Relaxed structures: GaAlSb2

One point defect at a time was put into GaAlSb2: Ga-on-Sb antisite (next to 3 Al and 1 Ga); Sb vacancy (next to 1 Al and 3 Ga); Sb-on-Ga antisite. The perfect cell has 36 atoms. Its lattice was held, and the atoms relaxed.

A neutral Ga-on-Sb antisite (next to 3 Al and 1 Ga) in GaAlSb2 (P3m1), 36-atom cell, relaxed in PBEsol (VASP):
{"group": "R3m", "cell": {"a": 12.989, "c": 21.388}, "sites": [["Al", "9b", 0.1045, 0.2091, 0.3329], ["Al", "9b", 0.1104, 0.5552, 0.666], ["Al", "9b", 0.1107, 0.5553, 0.3332], ["Ga", "3a", 0, 0, 0.1767], ["Ga", "3a", 0, 0, 0.2899], ["Ga", "3a", 0, 0, 0.5007], ["Ga", "3a", 0, 0, 0.8329], ["Ga", "18c", 0.0009, 0.3355, 0.8334], ["Sb", "3a", 0, 0, 0.6247], ["Sb", "3a", 0, 0, 0.9572], ["Sb", "9b", 0.1092, 0.2184, 0.1248], ["Sb", "9b", 0.1105, 0.5553, 0.4585], ["Sb", "9b", 0.1106, 0.5553, 0.125], ["Sb", "18c", 0.0012, 0.331, 0.291]]}

A neutral Sb vacancy (next to 1 Al and 3 Ga) in GaAlSb2 (P3m1), 36-atom cell, spin-polarized, relaxed in PBEsol (VASP):
{"group": "R3m", "cell": {"a": 12.989, "c": 21.388}, "sites": [["Al", "3a", 0, 0, 0.1084], ["Al", "3a", 0, 0, 0.4454], ["Al", "3a", 0, 0, 0.814], ["Al", "18c", 0.0001, 0.33, 0.1093], ["Ga", "9b", 0.2029, 0.1014, 0.9327], ["Ga", "9b", 0.2174, 0.1087, 0.6184], ["Ga", "9b", 0.221, 0.1105, 0.277], ["Sb", "3a", 0, 0, 0.2339], ["Sb", "3a", 0, 0, 0.5712], ["Sb", "9b", 0.2109, 0.1055, 0.7452], ["Sb", "9b", 0.2188, 0.1094, 0.0605], ["Sb", "9b", 0.2206, 0.1103, 0.4011], ["Sb", "18c", 0.0005, 0.3324, 0.2356]]}

A neutral Sb-on-Ga antisite in GaAlSb2 (P3m1), 36-atom cell, spin-polarized, relaxed in PBEsol (VASP):
{"group": "R3m", "cell": {"a": 12.989, "c": 21.388}, "sites": [["Al", "9b", 0.107, 0.5535, 0.0013], ["Al", "9b", 0.109, 0.5545, 0.6647], ["Al", "9b", 0.1108, 0.2216, 0.6667], ["Ga", "3a", 0, 0, 0.5001], ["Ga", "3a", 0, 0, 0.8342], ["Ga", "18c", 0.0047, 0.3354, 0.5008], ["Sb", "3a", 0, 0, 0.1651], ["Sb", "3a", 0, 0, 0.3012], ["Sb", "3a", 0, 0, 0.6243], ["Sb", "3a", 0, 0, 0.9589], ["Sb", "9b", 0.0887, 0.5443, 0.7882], ["Sb", "9b", 0.1107, 0.2214, 0.7919], ["Sb", "9b", 0.1107, 0.5553, 0.1259], ["Sb", "18c", 0.0002, 0.3325, 0.6242]]}
